Relaxed structures: BaTiO3

One point defect at a time was put into strained BaTiO3: O vacancy (next to 1 Ti); Ti vacancy. The perfect cell has 30 atoms. Its lattice was held, and the atoms relaxed.

BaTiO3 (Amm2), under -1.6% of biaxial strain in the (001) plane, relaxed in PBEsol (Quantum ESPRESSO):
{"group": "Amm2", "cell": {"a": 3.898, "b": 5.593, "c": 5.743}, "sites": [["Ba", "2a", 0, 0, 0.9967], ["O", "2a", 0, 0, 0.5134], ["O", "4e", 0.5, 0.2458, 0.2634], ["Ti", "2b", 0.5, 0, 0.4831]]}

A neutral O vacancy (next to 1 Ti) in BaTiO3 (Amm2), under -1.6% of biaxial strain in the (001) plane, 30-atom cell, spin-polarized, relaxed in PBEsol (Quantum ESPRESSO):
29
Lattice="3.8976 0 5.743 3.8976 0 -5.743 0 8.3895 2.8715" pbc="T T T"
Ti 5.846 0.012 -2.864
Ba 3.897 2.799 -2.889
O 3.927 5.627 -2.936
O 1.949 1.325 -1.462
O 5.846 1.393 -1.463
Ba 3.893 0.008 -0.026
Ti 1.949 2.806 -0.006
O 3.9 2.794 -0.024
Ti 5.846 2.803 -0.012
Ba 3.89 5.588 -0.01
O 3.871 8.349 0.014
O 1.949 1.403 1.431
O 5.846 1.393 1.391
O 1.949 4.244 1.405
O 5.846 4.19 1.412
O 5.846 6.989 1.412
Ti 5.846 0.116 2.724
O 3.869 5.627 2.807
Ti 5.846 5.597 2.839
Ba 3.899 2.799 2.854
Ti 1.949 5.492 2.995
O 1.949 6.984 4.235
O 1.949 4.187 4.299
O 5.846 4.185 4.268
O 5.846 6.986 4.319
Ba 3.902 0.008 5.717
O 3.895 2.794 5.719
Ba 3.905 5.588 5.733
O 3.925 8.349 5.757

A neutral Ti vacancy in BaTiO3 (Amm2), under -1.6% of biaxial strain in the (001) plane, 30-atom cell, spin-polarized, relaxed in PBEsol (Quantum ESPRESSO):
29
Lattice="3.8976 0 5.743 3.8976 0 -5.743 0 8.3895 2.8715" pbc="T T T"
O 4.001 0 -2.9
Ba 3.809 2.683 -2.903
O 3.891 5.517 -2.893
O 5.846 1.423 -1.503
O 1.949 1.491 -1.268
Ba 3.898 0 -0.027
Ti 1.949 2.789 -0.036
O 3.891 2.873 -0.033
Ti 5.846 2.856 -0.031
Ba 3.809 5.707 -0.022
O 5.846 1.515 1.21
O 5.846 4.209 1.34
O 1.949 1.421 1.434
O 5.846 6.969 1.382
O 1.949 4.181 1.476
O 1.949 6.874 1.607
Ti 1.949 0 2.845
O 3.794 0 2.843
Ba 3.986 2.683 2.84
O 3.904 5.517 2.85
Ti 1.949 5.535 2.85
Ti 5.846 5.6 2.855
O 5.846 6.899 4.085
O 1.949 4.194 4.279
O 5.846 4.195 4.28
O 1.949 6.966 4.319
Ba 3.897 0 5.716
O 3.904 2.873 5.71
Ba 3.986 5.707 5.721
